Relaxed structures: FeCo3PtNi3

The amount of Ir in FeCo3PtNi3 was varied, by putting it in place of one Co atom (site 2 of 2) in cells of 32 and 16 atoms. In each cell the atoms and the lattice relaxed.

Ir substituting for Co (site 2 of 2) in FeCo3PtNi3 (Pmm2), 8.33% Ir, spin-polarized, relaxed in PBEsol (VASP):
{"group": "Fmm2", "cell": {"a": 10.15, "b": 14.166, "c": 10.054}, "sites": [["Co", "4a", 0, 0, 0.2461], ["Co", "8c", 0, 0.25, 0.7456], ["Co", "16e", 0.1198, 0.1255, 0.1237], ["Co", "16e", 0.1228, 0.1263, 0.6219], ["Fe", "4a", 0, 0, 0.0035], ["Fe", "4a", 0, 0, 0.494], ["Fe", "8c", 0, 0.2494, 0.4993], ["Ir", "4a", 0, 0, 0.7476], ["Ni", "8b", 0.25, 0.25, 0.0005], ["Ni", "8d", 0.2497, 0, 0.5006], ["Ni", "16e", 0.1204, 0.1255, 0.3788], ["Ni", "16e", 0.1225, 0.1263, 0.8807], ["Pt", "8b", 0.25, 0.25, 0.249], ["Pt", "8d", 0.2451, 0, 0.2492]]}

Ir substituting for Co (site 2 of 2) in FeCo3PtNi3 (Pmm2), 16.7% Ir, spin-polarized, relaxed in PBEsol (VASP):
{"group": "Fmm2", "cell": {"a": 7.104, "b": 10.204, "c": 10.087}, "sites": [["Co", "4a", 0, 0, 0.7541], ["Co", "16e", 0.2484, 0.1225, 0.878], ["Fe", "4a", 0, 0, 0.5055], ["Fe", "4a", 0, 0, 0.9963], ["Ir", "4a", 0, 0, 0.2523], ["Ni", "8c", 0, 0.2497, 0.4996], ["Ni", "16e", 0.2485, 0.1222, 0.6197], ["Pt", "8c", 0, 0.2455, 0.7509]]}
